Relaxed structures: Y4Zn3Sn

In Y4Zn3Sn, one Y atom in 16 (next to 1 Sn, 6 Y and 7 Zn) was replaced by Ca, Zr or Er. All runs used one cell of 32 atoms, in which the atoms and the lattice relaxed.

Y4Zn3Sn (R-3m), relaxed in PBEsol:
{"group": "R-3m", "cell": {"a": 5.038, "c": 24.898}, "sites": [["Sn", "3b", 0, 0, 0.5], ["Y", "6c", 0, 0, 0.1213], ["Y", "6c", 0, 0, 0.3717], ["Zn", "3a", 0, 0, 0], ["Zn", "6c", 0, 0, 0.2538]]}

Ca substituting for Y (next to 1 Sn, 6 Y and 7 Zn) in Y4Zn3Sn (R-3m), 1 in 16, relaxed in PBEsol:
{"group": "R3m", "cell": {"a": 10.083, "c": 24.933}, "sites": [["Ca", "3a", 0, 0, 0.1277], ["Sn", "3a", 0, 0, 0.9989], ["Sn", "9b", 0.1676, 0.3352, 0.3333], ["Y", "3a", 0, 0, 0.378], ["Y", "3a", 0, 0, 0.621], ["Y", "3a", 0, 0, 0.8714], ["Y", "9b", 0.0003, 0.5002, 0.6216], ["Y", "9b", 0.0014, 0.5007, 0.1284], ["Y", "9b", 0.004, 0.502, 0.871], ["Y", "9b", 0.1679, 0.3359, 0.713], ["Zn", "3a", 0, 0, 0.2481], ["Zn", "3a", 0, 0, 0.5002], ["Zn", "3a", 0, 0, 0.7534], ["Zn", "9b", 0.0008, 0.5004, 0.2461], ["Zn", "9b", 0.0042, 0.5021, 0.5008], ["Zn", "9b", 0.1691, 0.3382, 0.0862]]}

Ca substituting for Y (next to 1 Sn, 6 Y and 7 Zn) in Y4Zn3Sn (R-3m), 1 in 16, relaxed in r2SCAN:
{"group": "R3m", "cell": {"a": 10.198, "c": 25.276}, "sites": [["Ca", "3a", 0, 0, 0.8725], ["Sn", "3a", 0, 0, 0.0011], ["Sn", "9b", 0.002, 0.501, 0], ["Y", "3a", 0, 0, 0.1286], ["Y", "3a", 0, 0, 0.3793], ["Y", "3a", 0, 0, 0.6218], ["Y", "9b", 0.0028, 0.5014, 0.62], ["Y", "9b", 0.1669, 0.3338, 0.7119], ["Y", "9b", 0.1674, 0.3348, 0.2049], ["Y", "9b", 0.1691, 0.3381, 0.4623], ["Zn", "3a", 0, 0, 0.2456], ["Zn", "3a", 0, 0, 0.4999], ["Zn", "3a", 0, 0, 0.7529], ["Zn", "9b", 0.005, 0.5025, 0.246], ["Zn", "9b", 0.1672, 0.3344, 0.0882], ["Zn", "9b", 0.1686, 0.3372, 0.8326]]}

Zr substituting for Y (next to 1 Sn, 6 Y and 7 Zn) in Y4Zn3Sn (R-3m), 1 in 16, relaxed in PBEsol:
{"group": "R3m", "cell": {"a": 10.034, "c": 24.801}, "sites": [["Sn", "3a", 0, 0, 0.0023], ["Sn", "9b", 0.1669, 0.3338, 0.3333], ["Y", "3a", 0, 0, 0.3793], ["Y", "3a", 0, 0, 0.6213], ["Y", "3a", 0, 0, 0.8713], ["Y", "9b", 0.0003, 0.5001, 0.8716], ["Y", "9b", 0.0003, 0.5001, 0.6212], ["Y", "9b", 0.1667, 0.3334, 0.4618], ["Y", "9b", 0.1672, 0.3344, 0.7124], ["Zn", "3a", 0, 0, 0.2419], ["Zn", "3a", 0, 0, 0.5007], ["Zn", "3a", 0, 0, 0.7532], ["Zn", "9b", 0.001, 0.5005, 0.2462], ["Zn", "9b", 0.0093, 0.5047, 0.7549], ["Zn", "9b", 0.1705, 0.341, 0.8325], ["Zr", "3a", 0, 0, 0.1284]]}

Zr substituting for Y (next to 1 Sn, 6 Y and 7 Zn) in Y4Zn3Sn (R-3m), 1 in 16, relaxed in r2SCAN:
{"group": "R3m", "cell": {"a": 10.147, "c": 25.135}, "sites": [["Sn", "3a", 0, 0, 0.9978], ["Sn", "9b", 0.0003, 0.5002, 0], ["Y", "3a", 0, 0, 0.1287], ["Y", "3a", 0, 0, 0.3787], ["Y", "3a", 0, 0, 0.6204], ["Y", "9b", 0.0014, 0.5007, 0.6208], ["Y", "9b", 0.1668, 0.3335, 0.205], ["Y", "9b", 0.1668, 0.3336, 0.4616], ["Y", "9b", 0.1669, 0.3338, 0.7122], ["Zn", "3a", 0, 0, 0.2459], ["Zn", "3a", 0, 0, 0.499], ["Zn", "3a", 0, 0, 0.7591], ["Zn", "9b", 0.0073, 0.5037, 0.5009], ["Zn", "9b", 0.1671, 0.3343, 0.0881], ["Zn", "9b", 0.1717, 0.3433, 0.5776], ["Zr", "3a", 0, 0, 0.8717]]}

Er substituting for Y (next to 1 Sn, 6 Y and 7 Zn) in Y4Zn3Sn (R-3m), 1 in 16, spin-polarized, relaxed in PBEsol:
{"group": "R3m", "cell": {"a": 10.075, "c": 24.906}, "sites": [["Er", "3a", 0, 0, 0.1278], ["Sn", "3a", 0, 0, 0.9993], ["Sn", "9b", 0.1671, 0.3342, 0.3334], ["Y", "3a", 0, 0, 0.3784], ["Y", "3a", 0, 0, 0.6211], ["Y", "3a", 0, 0, 0.8715], ["Y", "9b", 0.0002, 0.5001, 0.6215], ["Y", "9b", 0.0007, 0.5004, 0.1284], ["Y", "9b", 0.0027, 0.5014, 0.8713], ["Y", "9b", 0.1674, 0.3347, 0.7126], ["Zn", "3a", 0, 0, 0.2464], ["Zn", "3a", 0, 0, 0.5002], ["Zn", "3a", 0, 0, 0.7537], ["Zn", "9b", 0.0002, 0.5001, 0.2462], ["Zn", "9b", 0.0012, 0.5006, 0.5003], ["Zn", "9b", 0.1673, 0.3347, 0.0868]]}
